RuFe3Si4 (R3)

The starting structure is that of FeSi (P2_13), with 1/4 of the Fe replaced by Ru in one ordered arrangement.

We optimised the atoms and lattice with plane-wave LDA in VASP, keeping the symmetry. We then ran r2SCAN (VASP) on the result. For comparison we relaxed it with the machine-learned potential PET-OMat-S.

Computing times, on virtual CPUs of a shared server
Method | k-points | One run
LDA (VASP) | 9×9×9 | 3 min on 2 CPUs
r2SCAN (VASP) | 9×9×9 | 3.5 min on 2 CPUs
PET-OMat-S | n/a | under 1 s on 1 CPU
One run is the wall time to compute the 8-atom cell from scratch, at fixed geometry with those k-points, plus any analysis of its bands, orbitals and charges, which differs between methods.

The properties listed below are for a state with no moment on Fe.

The crystal is trigonal (R3). Its primitive cell in extended XYZ format, in Å:
8
Lattice="3.1543 1.8211 2.5839 -3.1543 1.8211 2.5839 0 -3.6422 2.5839" pbc="T T T"
Si -1.604 1.604 3.436
Si 0 0 5.175
Si -0.587 -2.192 3.436
Si 2.192 0.587 3.436
Fe 1.587 -1.739 4.23
Fe 0.713 2.244 4.23
Fe -2.3 -0.504 4.23
Ru 0 0 2.836

Property | LDA | PET-OMat-S | r2SCAN
Band gap (eV) | 0.10 | n/a | 0.24
Formation energy (eV/atom) | −0.676 | −0.516 | n/a
Volume per atom (Å³) | 11.13 | 11.62 | n/a
Bulk modulus (GPa) | n/a | 209 | n/a

At 0 K, PET-OMat-S finds no imaginary vibration in a supercell of 64 atoms.